Relaxed structures from a DFT study of interstitial O in Si2CN4 (Aea2)

They can include metastable forms and reference structures, such as a clean host or a free molecule. Learned potentials proposed many of the starting structures, and made any amorphous part.

A periodic cell (C12N48OSi24, charge -2), relaxed in r2SCAN:
85
Lattice="10.9346 0 0 5.4673 -6.963 -7.2743 5.4673 6.963 -7.2743" pbc="T T T"
C 16.43 -0.077 -14.342
C 10.811 0.133 -14.295
N 14.022 -1.12 -11.997
C 13.762 0.052 -11.965
N 13.528 1.236 -11.89
N 19.261 -1.25 -11.759
C 19.095 -0.058 -11.819
N 18.915 1.138 -11.824
Si 10.429 -2.895 -9.755
Si 7.663 -4.194 -9.674
Si 13.157 -4.055 -9.686
Si 15.882 -2.768 -9.675
Si 11.476 2.767 -9.697
Si 14.152 4.216 -9.702
Si 16.894 2.881 -9.621
Si 8.687 4.052 -9.627
C 11.011 -0.071 -9.499
N 11.303 1.101 -9.516
N 10.751 -1.246 -9.43
N 16.261 -1.136 -9.446
C 16.333 0.07 -9.422
N 16.385 1.272 -9.345
N 8.927 -3.276 -8.951
N 15.67 3.919 -8.963
N 11.642 -3.808 -8.906
N 17.098 -3.729 -8.92
N 14.372 -3.108 -8.891
N 7.453 3.162 -8.878
N 12.968 3.212 -8.94
N 10.225 3.667 -8.932
N 8.61 1.12 -7.808
C 8.549 -0.031 -7.451
Si 8.768 -2.821 -7.295
Si 13.14 2.849 -7.264
Si 10.368 4.048 -7.261
Si 15.824 4.248 -7.267
Si 11.483 -4.202 -7.25
Si 5.987 -4.048 -7.239
Si 14.178 -2.788 -7.213
N 8.478 -1.194 -7.075
Si 7.657 2.53 -7.116
N 10.777 5.697 -7.086
N 16.025 5.924 -7.054
N 11.154 -5.846 -7
C 13.641 0.018 -7.009
N 13.569 1.219 -7.042
N 5.57 -5.647 -6.926
N 13.704 -1.187 -6.92
N 6.095 3.334 -6.582
N 12.993 -3.824 -6.481
N 7.51 -3.724 -6.514
N 10.249 -3.258 -6.499
N 15.71 -3.074 -6.477
N 11.62 3.131 -6.501
N 8.893 3.693 -6.496
N 14.305 3.849 -6.518
O 7.333 1.584 -5.761
Si 6.182 2.614 -4.988
Si 8.746 4.152 -4.856
Si 13.111 -4.188 -4.793
Si 7.659 -4.108 -4.849
Si 4.906 -2.786 -4.779
Si 10.398 -2.841 -4.838
Si 11.464 2.803 -4.818
Si 14.25 4.09 -4.81
N 10.817 -1.216 -4.626
C 10.929 -0.015 -4.616
N 11.059 1.181 -4.543
N 5.26 -1.189 -4.441
C 5.329 0.021 -4.389
N 5.354 1.222 -4.252
N 6.141 -3.786 -4.091
N 11.591 -3.808 -4.057
N 3.396 -3.222 -4.053
N 8.866 -3.136 -4.095
N 12.996 3.111 -4.083
N 4.832 3.745 -4.138
N 10.267 3.8 -4.068
N 7.483 3.39 -4.005
N 8.219 -1.134 -2.202
C 8.185 0.073 -2.244
N 8.154 1.278 -2.226
N 2.958 -1.234 -2.126
C 2.69 -0.06 -2.133
N 2.408 1.117 -2.079

A periodic cell (C12N48OSi24), relaxed in r2SCAN:
85
Lattice="10.9346 0 0 5.4673 -6.963 -7.2743 5.4673 6.963 -7.2743" pbc="T T T"
C 10.96 0.035 -14.313
C 16.378 -0.001 -14.299
C 13.7 -0.004 -11.9
C 19.172 -0.019 -11.862
N 13.633 1.2 -11.896
N 13.761 -1.21 -11.848
N 19.462 -1.191 -11.823
N 18.88 1.151 -11.844
N 15.815 -3.022 -11.374
Si 10.497 -2.915 -9.756
Si 7.706 -4.137 -9.7
Si 15.94 -2.704 -9.679
Si 11.498 2.761 -9.701
Si 16.929 2.922 -9.705
Si 8.768 4.139 -9.713
Si 14.176 4.198 -9.728
N 10.904 -1.275 -9.602
Si 13.27 -4.13 -9.544
C 11.028 -0.076 -9.547
N 16.33 -1.089 -9.381
C 16.413 0.113 -9.435
N 11.155 1.122 -9.446
N 16.491 1.315 -9.424
N 17.135 -3.721 -8.954
N 8.969 -3.204 -8.977
N 13.001 3.185 -8.961
N 10.265 3.728 -8.953
N 15.71 3.918 -8.992
N 11.69 -3.84 -8.924
N 14.422 -3.037 -8.897
N 7.507 3.259 -8.95
Si 6.047 -4.112 -7.286
Si 8.79 -2.823 -7.305
Si 7.658 2.811 -7.293
Si 13.142 2.838 -7.285
Si 10.4 4.129 -7.286
Si 15.878 4.199 -7.309
Si 11.511 -4.159 -7.247
Si 14.251 -2.765 -7.206
N 8.024 1.168 -7.232
C 8.224 -0.015 -7.149
N 13.395 1.183 -7.102
N 10.651 5.785 -7.051
N 5.647 -5.735 -7.036
N 8.422 -1.201 -7.034
C 13.642 0.013 -6.992
N 5.339 5.802 -6.974
N 11.155 -5.785 -6.94
N 13.874 -1.163 -6.822
N 6.106 3.139 -6.612
N 7.57 -3.791 -6.542
N 13.036 -3.796 -6.516
N 10.298 -3.16 -6.535
N 15.777 -3.155 -6.509
N 11.645 3.226 -6.52
N 8.898 3.731 -6.503
N 14.379 3.789 -6.537
N 4.829 1.001 -5.21
Si 5.67 2.471 -5.097
Si 7.732 -4.146 -4.866
Si 10.432 -2.764 -4.867
C 5.096 -0.132 -4.859
Si 13.155 -4.158 -4.839
Si 4.987 -2.879 -4.826
Si 11.492 2.882 -4.84
Si 14.238 4.128 -4.849
Si 8.808 4.172 -4.848
N 10.764 -1.122 -4.626
C 10.899 0.076 -4.625
N 11.024 1.277 -4.566
N 5.348 -1.252 -4.477
O 7.122 1.97 -4.489
N 6.205 -3.854 -4.107
N 11.65 -3.722 -4.108
N 3.472 -3.244 -4.091
N 8.911 -3.128 -4.123
N 13.017 3.175 -4.101
N 4.808 3.618 -4.14
N 7.739 3.17 -3.937
N 3.011 -1.173 -2.246
N 8.254 -1.155 -2.2
C 2.767 0.006 -2.221
C 8.261 0.047 -2.104
N 2.521 1.185 -2.141
N 8.276 1.245 -1.934

A periodic cell (C12N48OSi24, charge +2), relaxed in r2SCAN:
85
Lattice="10.9346 0 0 5.4673 -6.963 -7.2743 5.4673 6.963 -7.2743" pbc="T T T"
C 16.448 0.049 -14.469
C 10.924 -0.01 -14.273
O 15.957 -1.09 -12.729
N 19.231 -1.201 -11.87
C 19.124 -0.001 -11.918
N 19.009 1.198 -11.923
N 13.838 -1.178 -11.84
C 13.593 0.014 -11.83
N 13.361 1.189 -11.767
Si 7.677 -4.146 -9.699
Si 13.146 -4.096 -9.71
Si 10.369 -2.753 -9.729
Si 15.892 -2.849 -9.681
Si 16.919 2.787 -9.693
Si 11.457 2.873 -9.706
Si 8.689 4.159 -9.691
Si 14.205 4.168 -9.698
N 16.317 -1.232 -9.489
N 10.715 -1.123 -9.486
C 16.422 -0.03 -9.477
C 10.876 0.071 -9.491
N 16.523 1.171 -9.412
N 11.038 1.265 -9.44
N 11.627 -3.684 -8.987
N 8.876 -3.147 -8.953
N 12.967 3.214 -8.955
N 15.718 3.797 -8.958
N 10.246 3.868 -8.956
N 17.091 -3.836 -8.939
N 14.362 -3.152 -8.945
N 7.51 3.141 -8.946
N 11.251 -5.787 -7.326
Si 5.984 -4.166 -7.26
Si 11.511 -4.005 -7.337
Si 8.715 -2.835 -7.271
Si 14.218 -2.79 -7.276
Si 7.643 2.78 -7.271
Si 13.136 2.83 -7.29
Si 10.359 4.051 -7.286
Si 15.865 4.142 -7.278
N 13.838 -1.177 -6.99
C 8.236 -0.02 -6.999
C 13.641 0.011 -7.041
N 8.066 1.173 -6.996
N 13.438 1.198 -7.033
N 5.317 5.756 -6.98
N 5.6 -5.776 -6.943
N 8.417 -1.213 -6.938
N 10.643 5.82 -6.779
N 7.509 -3.818 -6.52
N 12.981 -3.762 -6.527
N 10.228 -3.268 -6.522
N 15.718 -3.159 -6.522
N 6.13 3.145 -6.536
N 11.617 3.208 -6.522
N 8.863 3.791 -6.528
N 14.342 3.793 -6.535
Si 4.904 -2.777 -4.853
Si 5.982 2.843 -4.855
Si 14.169 4.145 -4.861
Si 7.64 -4.101 -4.839
Si 13.141 -4.142 -4.844
Si 10.41 -2.865 -4.848
Si 11.462 2.781 -4.844
Si 8.746 4.139 -4.849
N 10.81 -1.241 -4.654
C 10.961 -0.047 -4.672
N 5.198 -1.138 -4.582
C 5.461 0.037 -4.58
N 11.12 1.149 -4.641
N 5.722 1.213 -4.501
N 11.617 -3.837 -4.102
N 6.144 -3.71 -4.098
N 3.399 -3.152 -4.091
N 8.893 -3.191 -4.098
N 7.489 3.248 -4.103
N 12.964 3.165 -4.102
N 10.212 3.683 -4.063
N 4.757 3.806 -4.118
N 8.364 -1.157 -2.191
C 2.734 0.004 -2.166
C 8.196 0.038 -2.228
N 2.653 1.205 -2.18
N 8.001 1.229 -2.195
N 2.841 -1.196 -2.07

A periodic cell (C12N48OSi24, charge -1, atomic moments summing to 0.8 μB), relaxed in r2SCAN:
85
Lattice="10.9346 0 0 5.4673 -6.963 -7.2743 5.4673 6.963 -7.2743" pbc="T T T"
C 16.454 0.005 -14.353
C 10.989 -0.047 -14.281
N 14.265 -0.953 -12.006
N 19.304 -1.253 -11.909
C 19.144 -0.058 -11.931
C 13.853 0.176 -11.922
N 18.983 1.138 -11.897
N 13.481 1.312 -11.783
Si 13.078 -4.227 -9.829
Si 7.686 -4.159 -9.699
Si 15.861 -2.868 -9.699
Si 10.415 -2.823 -9.718
Si 16.951 2.775 -9.688
Si 11.484 2.852 -9.743
Si 8.734 4.127 -9.72
Si 14.238 4.209 -9.683
N 10.767 -1.175 -9.485
C 10.94 0.018 -9.541
N 11.107 1.214 -9.55
N 16.328 -1.253 -9.428
C 16.457 -0.055 -9.449
N 16.598 1.145 -9.411
N 17.087 -3.854 -8.961
N 11.615 -3.785 -8.952
N 14.335 -3.188 -8.999
N 8.88 -3.143 -8.959
N 12.991 3.23 -8.98
N 10.255 3.782 -8.977
N 7.533 3.161 -8.946
N 15.741 3.754 -8.943
Si 6.008 -4.179 -7.274
Si 11.465 -4.144 -7.293
Si 14.194 -2.868 -7.329
Si 8.743 -2.785 -7.284
Si 13.15 2.789 -7.321
Si 7.721 2.852 -7.255
Si 15.917 4.081 -7.253
Si 10.458 4.158 -7.316
N 13.405 1.132 -7.204
C 13.637 -0.049 -7.131
N 10.938 5.763 -7.114
N 5.73 -5.821 -6.959
N 11.037 -5.757 -6.981
N 8.394 -1.155 -6.999
N 13.848 -1.231 -7.018
C 8.292 0.047 -7.026
N 8.21 1.25 -6.998
N 5.329 5.725 -6.989
N 8.932 3.882 -6.554
N 12.975 -3.806 -6.531
N 7.518 -3.741 -6.535
N 10.254 -3.163 -6.53
N 15.701 -3.228 -6.548
N 6.213 3.135 -6.506
N 11.643 3.161 -6.549
N 14.384 3.707 -6.536
N 4.916 1.213 -5.148
Si 13.137 -4.193 -4.866
Si 4.903 -2.779 -4.887
Si 10.442 -2.821 -4.852
C 5.051 0.037 -4.914
Si 11.477 2.802 -4.872
Si 14.219 4.07 -4.859
Si 8.842 4.331 -4.897
Si 7.674 -4.031 -4.849
Si 5.963 2.65 -4.823
N 10.936 -1.226 -4.592
N 5.18 -1.147 -4.642
C 10.999 -0.022 -4.633
N 11.075 1.18 -4.613
N 11.618 -3.85 -4.102
N 6.162 -3.683 -4.122
N 3.412 -3.221 -4.113
N 8.909 -3.081 -4.101
N 12.985 3.13 -4.107
N 4.77 3.714 -4.088
N 7.461 3.745 -4.07
N 10.281 3.78 -4.121
O 6.984 1.71 -3.875
N 2.869 -1.21 -2.19
C 2.762 -0.009 -2.197
N 8.473 -1.133 -2.102
N 2.651 1.191 -2.136
C 8.329 0.065 -1.983
N 8.218 1.253 -1.779

A periodic cell (C12N48OSi24, charge +1, atomic moments summing to 0.8 μB), relaxed in r2SCAN:
85
Lattice="10.9346 0 0 5.4673 -6.963 -7.2743 5.4673 6.963 -7.2743" pbc="T T T"
C 10.958 0.037 -14.311
C 16.379 0.007 -14.305
C 13.643 -0.016 -11.881
C 19.171 -0.008 -11.866
N 13.591 1.181 -11.893
N 13.689 -1.229 -11.809
N 19.462 -1.18 -11.822
N 18.878 1.159 -11.85
Si 10.494 -2.906 -9.75
Si 7.705 -4.14 -9.709
Si 15.942 -2.714 -9.665
Si 11.496 2.756 -9.701
Si 16.928 2.91 -9.718
Si 8.769 4.143 -9.719
Si 14.183 4.178 -9.735
N 10.907 -1.276 -9.589
Si 13.307 -4.154 -9.462
C 11.023 -0.076 -9.536
C 16.42 0.102 -9.475
N 16.351 -1.104 -9.447
N 11.146 1.122 -9.439
N 16.485 1.302 -9.445
N 17.138 -3.724 -8.953
N 8.972 -3.214 -8.979
N 7.512 3.239 -8.968
N 13 3.185 -8.965
N 10.268 3.734 -8.959
N 15.714 3.906 -8.996
N 11.707 -3.846 -8.942
N 14.431 -3.029 -8.875
Si 6.047 -4.116 -7.284
Si 8.791 -2.821 -7.309
Si 7.656 2.809 -7.312
Si 13.138 2.84 -7.289
Si 10.404 4.143 -7.301
Si 15.868 4.213 -7.319
Si 11.514 -4.152 -7.248
Si 14.267 -2.741 -7.184
N 8.013 1.175 -7.151
N 8.412 -1.199 -7.054
C 8.216 -0.012 -7.125
N 13.382 1.193 -7.068
N 11.157 -5.777 -6.962
N 5.651 -5.734 -7.029
C 13.642 0.026 -6.972
N 5.329 5.806 -6.976
N 10.653 5.791 -7.033
N 13.892 -1.146 -6.81
N 6.114 3.162 -6.619
N 7.574 -3.791 -6.547
N 13.043 -3.782 -6.529
N 10.301 -3.156 -6.543
N 15.789 -3.151 -6.497
N 11.64 3.239 -6.519
N 8.889 3.748 -6.52
N 14.377 3.785 -6.534
N 4.861 1.002 -5.196
Si 5.624 2.49 -5.137
Si 7.721 -4.146 -4.873
Si 10.429 -2.769 -4.871
Si 11.493 2.854 -4.852
Si 8.824 4.229 -4.894
Si 14.239 4.152 -4.852
Si 13.152 -4.156 -4.85
Si 4.99 -2.88 -4.815
C 5.124 -0.135 -4.846
N 10.757 -1.13 -4.624
C 10.898 0.065 -4.625
N 11.02 1.267 -4.567
N 5.37 -1.253 -4.469
O 7.097 2.032 -4.433
N 6.204 -3.86 -4.105
N 11.651 -3.718 -4.116
N 3.465 -3.239 -4.101
N 8.912 -3.155 -4.127
N 13.003 3.204 -4.109
N 4.818 3.631 -4.141
N 10.302 3.889 -4.092
N 7.815 3.093 -3.934
N 2.995 -1.177 -2.237
N 8.263 -1.164 -2.219
C 2.762 0.004 -2.231
N 2.528 1.186 -2.173
C 8.286 0.031 -2.103
N 8.321 1.231 -1.926

A periodic cell (C12N48OSi24, charge +1, atomic moments summing to 0.8 μB), relaxed in r2SCAN:
85
Lattice="10.9346 0 0 5.4673 -6.963 -7.2743 5.4673 6.963 -7.2743" pbc="T T T"
C 10.994 -0.032 -14.266
C 16.324 0.03 -14.32
C 19.073 -0.02 -11.873
C 13.75 0.123 -11.87
N 19.345 -1.194 -11.843
N 13.8 -1.085 -11.837
N 18.789 1.153 -11.844
N 13.71 1.331 -11.844
Si 7.642 -4.206 -9.74
Si 13.188 -4.167 -9.746
Si 10.414 -2.864 -9.723
Si 15.88 -2.806 -9.664
Si 11.485 2.767 -9.71
Si 8.757 4.104 -9.701
Si 16.944 2.8 -9.625
Si 14.162 4.158 -9.598
C 10.95 -0.064 -9.487
N 11.096 1.129 -9.541
N 10.803 -1.26 -9.375
C 16.419 -0.012 -9.383
N 16.587 1.18 -9.387
N 16.256 -1.204 -9.312
N 11.644 -3.866 -9
N 8.869 -3.223 -9.017
N 17.091 -3.819 -8.94
N 14.359 -3.2 -8.938
N 12.988 3.094 -8.931
N 7.532 3.179 -8.915
N 10.265 3.727 -8.95
N 15.704 3.769 -8.909
Si 8.596 -2.725 -7.415
Si 6.023 -4.186 -7.257
Si 11.511 -4.229 -7.341
Si 14.205 -2.854 -7.259
Si 10.419 4.155 -7.293
N 8.275 -1.117 -7.204
Si 13.123 2.765 -7.243
Si 7.7 2.88 -7.236
Si 15.861 4.13 -7.238
C 8.214 0.083 -7.086
N 10.836 5.796 -7.085
N 5.806 -5.821 -6.952
N 10.868 -5.718 -6.96
N 13.857 -1.237 -6.96
C 13.643 -0.05 -6.981
N 5.259 5.758 -6.964
N 13.428 1.136 -6.938
N 8.146 1.271 -6.918
N 10.243 -3.062 -6.794
N 12.955 -3.828 -6.524
N 7.539 -3.71 -6.518
N 15.712 -3.255 -6.514
N 6.167 3.173 -6.514
N 11.611 3.195 -6.516
N 14.346 3.742 -6.512
N 8.897 3.895 -6.519
O 10.724 -2.039 -5.982
Si 13.091 -4.16 -4.824
Si 7.758 -4.033 -4.826
Si 4.948 -2.849 -4.848
Si 6.027 2.798 -4.848
Si 11.435 2.887 -4.842
Si 14.204 4.133 -4.848
Si 8.737 4.256 -4.838
N 5.273 -1.206 -4.642
C 5.495 -0.021 -4.627
N 5.721 1.163 -4.56
N 10.997 1.272 -4.561
Si 10.525 -2.454 -4.376
N 6.21 -3.766 -4.094
N 3.435 -3.245 -4.101
C 10.941 0.159 -4.123
N 7.541 3.228 -4.119
N 12.964 3.182 -4.114
N 4.787 3.749 -4.111
N 10.255 3.891 -4.085
N 11.622 -3.712 -4.012
N 8.911 -2.981 -4.044
N 10.87 -0.967 -3.648
N 2.991 -1.223 -2.159
C 2.757 -0.045 -2.22
N 2.529 1.139 -2.228
N 8.111 1.168 -2.238
C 8.182 -0.029 -2.104
N 8.251 -1.22 -1.905

A periodic cell (C12N48OSi24), relaxed in r2SCAN:
85
Lattice="10.9346 0 0 5.4673 -6.963 -7.2743 5.4673 6.963 -7.2743" pbc="T T T"
C 10.973 0.093 -14.251
C 16.426 0.053 -14.35
N 13.862 -1.1 -11.892
C 19.054 -0.085 -11.864
C 13.733 0.099 -11.929
N 18.967 1.119 -11.91
N 13.606 1.298 -11.908
N 19.126 -1.288 -11.758
Si 13.186 -4.062 -9.707
Si 15.912 -2.769 -9.717
Si 10.496 -2.735 -9.73
Si 16.941 2.835 -9.667
Si 11.534 2.894 -9.722
Si 8.761 4.062 -9.714
Si 14.253 4.236 -9.691
N 10.867 -1.118 -9.527
C 11.024 0.076 -9.527
N 11.185 1.266 -9.472
N 16.352 -1.165 -9.428
C 16.398 0.04 -9.44
N 16.436 1.246 -9.389
O 8.836 -4.487 -9.041
N 17.083 -3.792 -8.969
N 14.387 -3.076 -8.961
N 13.036 3.252 -8.962
N 10.281 3.802 -8.97
N 11.675 -3.717 -8.949
N 8.993 -3.011 -8.91
N 7.55 3.103 -8.941
N 15.769 3.887 -8.936
Si 6.067 -4.065 -7.27
Si 11.528 -4.103 -7.279
Si 14.238 -2.765 -7.273
Si 13.158 2.873 -7.29
Si 10.406 4.208 -7.311
Si 8.83 -2.702 -7.215
Si 7.662 2.87 -7.244
Si 15.862 4.238 -7.245
N 10.744 5.832 -7.062
N 11.178 -5.728 -7.024
N 13.837 -1.152 -6.971
N 8.624 -1.052 -7.02
C 13.662 0.041 -7.038
C 8.273 0.099 -6.973
N 13.476 1.231 -7.045
N 16.153 5.883 -6.968
N 5.794 -5.699 -6.915
N 7.935 1.248 -6.869
N 11.634 3.258 -6.582
N 13.047 -3.774 -6.526
N 7.563 -3.623 -6.517
N 10.324 -3.157 -6.49
N 15.765 -3.109 -6.536
N 6.16 3.286 -6.511
N 8.902 3.838 -6.538
N 14.363 3.81 -6.493
Si 13.17 -4.197 -4.86
Si 7.742 -4.038 -4.856
Si 4.957 -2.778 -4.851
N 10.787 1.232 -4.871
Si 11.386 2.818 -4.95
Si 8.743 4.229 -4.865
Si 10.498 -2.783 -4.827
Si 6.011 2.87 -4.85
Si 14.143 4.076 -4.795
C 10.863 0.033 -4.738
N 10.926 -1.162 -4.566
N 5.219 -1.134 -4.556
C 5.452 0.049 -4.609
N 5.683 1.232 -4.607
N 12.926 2.993 -4.167
N 11.673 -3.794 -4.074
N 6.224 -3.692 -4.116
N 3.468 -3.254 -4.109
N 8.961 -3.08 -4.09
N 7.519 3.276 -4.101
N 4.764 3.792 -4.092
N 10.261 3.844 -4.122
N 12.544 0.712 -2.554
Si 1.93 2.374 -2.568
C 2.277 -0.288 -2.36
C 8.263 0.086 -2.201
N 8.14 1.285 -2.2
N 2.903 -1.288 -2.122
N 8.383 -1.112 -2.143

A periodic cell (C12N48OSi24, charge -1, atomic moments summing to 0.8 μB), relaxed in r2SCAN:
85
Lattice="10.9346 0 0 5.4673 -6.963 -7.2743 5.4673 6.963 -7.2743" pbc="T T T"
C 10.959 0.003 -14.301
C 16.408 -0.008 -14.327
N 13.828 -1.177 -11.856
C 13.672 0.02 -11.904
C 19.124 -0.025 -11.885
N 13.52 1.216 -11.897
N 18.945 1.167 -11.867
N 19.293 -1.218 -11.843
Si 7.675 -4.17 -9.708
Si 13.155 -4.163 -9.706
Si 10.423 -2.85 -9.723
Si 15.876 -2.816 -9.7
Si 11.476 2.813 -9.72
Si 16.938 2.825 -9.698
Si 8.744 4.134 -9.708
Si 14.203 4.16 -9.684
N 10.789 -1.217 -9.454
C 10.951 -0.022 -9.497
C 16.402 0.006 -9.463
N 11.116 1.173 -9.485
N 16.254 -1.19 -9.437
N 16.548 1.202 -9.433
N 17.099 -3.781 -8.952
N 8.915 -3.23 -8.964
N 14.362 -3.171 -8.955
N 7.516 3.178 -8.956
N 12.989 3.162 -8.955
N 11.641 -3.797 -8.95
N 10.252 3.755 -8.949
N 15.727 3.797 -8.946
Si 11.479 -4.153 -7.278
Si 5.999 -4.125 -7.268
Si 8.754 -2.818 -7.301
Si 14.206 -2.819 -7.275
Si 7.678 2.816 -7.278
Si 13.145 2.813 -7.276
Si 10.406 4.134 -7.281
Si 15.893 4.135 -7.262
N 8.45 -1.175 -7.177
C 8.271 0.013 -7.123
N 8.125 1.208 -7.072
N 5.648 -5.763 -6.997
N 11.085 -5.774 -7.009
N 13.764 -1.207 -7.035
C 13.646 -0.008 -7.041
N 13.503 1.188 -7.005
N 5.338 5.769 -6.997
N 10.795 5.759 -7.03
N 7.521 -3.751 -6.531
N 12.994 -3.804 -6.527
N 10.259 -3.185 -6.527
N 15.721 -3.156 -6.524
N 6.167 3.151 -6.524
N 11.627 3.171 -6.528
N 8.888 3.803 -6.526
N 14.363 3.784 -6.529
Si 7.672 -4.108 -4.852
Si 10.409 -2.818 -4.851
Si 11.462 2.818 -4.852
Si 13.143 -4.159 -4.848
Si 4.936 -2.73 -4.836
Si 5.993 2.709 -4.84
Si 8.724 4.149 -4.845
Si 14.22 4.12 -4.846
O 7.19 -0.357 -4.664
N 10.805 -1.196 -4.602
C 5.947 -0.094 -4.581
C 10.926 0.003 -4.621
N 11.057 1.201 -4.581
N 5.095 -1.111 -4.512
N 5.515 1.158 -4.509
N 6.159 -3.76 -4.112
N 11.622 -3.794 -4.104
N 3.424 -3.209 -4.099
N 8.901 -3.164 -4.087
N 7.523 3.168 -4.101
N 12.984 3.157 -4.108
N 4.805 3.782 -4.122
N 10.256 3.805 -4.106
C 2.72 -0.026 -2.184
N 2.51 1.16 -2.161
N 2.898 -1.215 -2.118
N 8.368 -1.2 -2.052
C 8.232 -0.003 -2.14
N 8.113 1.197 -2.11

A periodic cell (C24N96OSi48, charge -2), relaxed in r2SCAN:
169
Lattice="0 -13.9259 0 0 0 -14.5487 10.9346 -6.963 -7.2743" pbc="T T T"
C 10.832 -20.792 -21.607
N 10.259 -17.023 -21.072
Si 7.688 -18.094 -19.4
Si 10.412 -16.709 -19.381
Si 8.796 -9.818 -19.404
C 8.208 -6.995 -19.169
N 8.062 -5.793 -19.178
N 8.347 -8.188 -19.103
N 10.765 -15.115 -19.038
C 10.814 -13.904 -18.981
N 10.815 -12.705 -18.837
N 7.523 -10.773 -18.677
N 10.298 -10.176 -18.71
N 6.173 -17.725 -18.644
N 8.898 -17.127 -18.645
Si 10.433 -9.836 -17.059
Si 8.748 -16.766 -16.973
Si 7.686 -11.13 -17.005
Si 4.94 -9.818 -16.988
Si 6.024 -4.184 -16.972
C 5.534 -7.013 -16.774
N 5.819 -5.846 -16.794
N 8.408 -15.137 -16.701
C 8.207 -13.949 -16.739
N 7.996 -12.765 -16.708
N 5.28 -8.191 -16.712
N 10.78 -8.19 -16.723
N 8.914 -10.184 -16.252
N 7.526 -17.713 -16.212
N 10.259 -17.143 -16.225
N 6.169 -10.774 -16.247
N 3.438 -10.209 -16.243
N 4.782 -3.271 -16.217
N 3.173 -5.842 -15.104
C 3.082 -6.988 -14.738
Si 10.413 -16.767 -14.557
Si 6 -11.158 -14.575
Si 3.281 -9.768 -14.578
Si 8.744 -9.819 -14.583
Si 7.683 -18.092 -14.542
Si 4.914 -16.83 -14.539
Si 0.532 -11.048 -14.542
C 5.482 -13.99 -14.36
N 2.98 -8.146 -14.355
Si 2.212 -4.443 -14.412
N 5.326 -15.184 -14.346
N 10.785 -15.14 -14.295
N 5.646 -12.791 -14.321
N 8.366 -8.187 -14.329
C 8.221 -6.99 -14.342
N 8.081 -5.793 -14.293
N 0.132 -12.646 -14.236
N 0.642 -3.654 -13.882
N 6.18 -17.744 -13.781
N 8.905 -17.124 -13.795
N 7.516 -10.78 -13.824
N 2.049 -10.704 -13.808
N 4.784 -10.196 -13.82
N 10.243 -10.169 -13.795
N 3.44 -3.278 -13.782
O 1.888 -5.388 -13.054
Si 0.726 -4.367 -12.286
Si 4.932 -9.785 -12.159
Si 8.744 -16.752 -12.125
Si 2.208 -11.091 -12.143
Si 7.656 -11.111 -12.142
Si 10.391 -9.805 -12.121
Si 6.003 -4.15 -12.103
Si 3.272 -2.826 -12.14
N 3.057 -15.067 -11.984
C 2.818 -13.892 -11.956
N 8.371 -15.122 -11.879
C 8.202 -13.929 -11.899
N 2.604 -12.703 -11.873
N 8.033 -12.736 -11.859
N 5.354 -8.168 -11.918
N 10.757 -8.168 -11.884
C 5.493 -6.97 -11.899
C 10.911 -6.974 -11.903
N 5.663 -5.78 -11.812
N 7.528 -17.706 -11.362
N 10.261 -17.1 -11.377
N 0.692 -10.75 -11.387
N 6.139 -10.758 -11.393
N 3.42 -10.112 -11.389
N 8.86 -10.132 -11.398
N 4.796 -3.179 -11.353
N 2.01 -3.593 -11.29
Si 7.683 -18.038 -9.682
Si 4.935 -16.731 -9.686
Si 10.423 -16.715 -9.703
Si 0.544 -11.14 -9.719
Si 5.975 -11.086 -9.713
Si 8.699 -9.755 -9.726
Si 3.247 -9.744 -9.717
Si 2.205 -4.087 -9.702
N 10.805 -15.093 -9.47
C 5.442 -13.902 -9.457
C 10.893 -13.886 -9.458
N 8.255 -8.134 -9.513
C 2.732 -6.925 -9.498
C 8.16 -6.935 -9.483
N 2.635 -5.725 -9.482
C 0.019 -0.038 -9.485
N 5.304 -15.098 -9.427
N 0.191 -12.765 -9.448
N 5.578 -12.703 -9.423
N 2.835 -8.132 -9.438
N 8.055 -5.735 -9.397
N 2.054 -10.749 -8.962
N 7.489 -10.732 -8.973
N 4.769 -10.095 -8.966
N 10.208 -10.057 -8.987
N 6.17 -17.674 -8.929
N 8.904 -17.065 -8.945
N 0.697 -3.792 -8.924
N 3.44 -3.164 -8.905
Si 8.738 -16.708 -7.265
Si 2.209 -11.111 -7.289
Si 7.66 -11.071 -7.292
Si 4.924 -9.765 -7.282
Si 10.37 -9.709 -7.298
Si 0.541 -4.154 -7.268
Si 6.011 -4.123 -7.258
Si 3.27 -2.827 -7.237
C 8.17 -13.898 -7.051
N 10.573 -8.035 -7.096
N 2.891 -15.125 -6.953
N 8.304 -15.097 -7.011
C 2.741 -13.931 -7.016
N 2.593 -12.734 -7.015
N 8.018 -12.705 -7.036
N 5.29 -8.139 -6.998
C 0.018 -6.982 -7.041
C 5.464 -6.946 -7.035
N 0.186 -5.79 -6.997
N 5.636 -5.754 -7.012
N 8.843 -10.091 -6.556
N 7.532 -17.701 -6.522
N 0.696 -10.766 -6.529
N 6.131 -10.751 -6.55
N 3.411 -10.132 -6.533
N 2.049 -3.797 -6.494
N 4.788 -3.174 -6.491
Si 0.532 -11.123 -4.852
Si 6.009 -11.115 -4.872
Si 4.931 -16.763 -4.806
Si 3.261 -9.804 -4.847
Si 2.185 -4.159 -4.811
C 5.457 -13.938 -4.608
N 0.125 -12.74 -4.593
N 5.616 -12.743 -4.619
N 2.868 -8.187 -4.566
C 2.703 -6.991 -4.595
N 2.533 -5.8 -4.575
N 5.295 -15.132 -4.542
N 2.053 -10.795 -4.107
N 4.784 -10.157 -4.12
N 0.667 -3.794 -4.08
N 3.419 -3.216 -4.065
Si 2.2 -11.156 -2.424
Si 0.513 -4.104 -2.372
Si 3.234 -2.913 -2.36
C 2.728 -13.985 -2.176
N 2.515 -12.792 -2.162
N 2.945 -15.168 -2.143
N 0.028 -5.723 -2.126
N 0.695 -10.73 -1.681
N 2.002 -3.813 -1.627
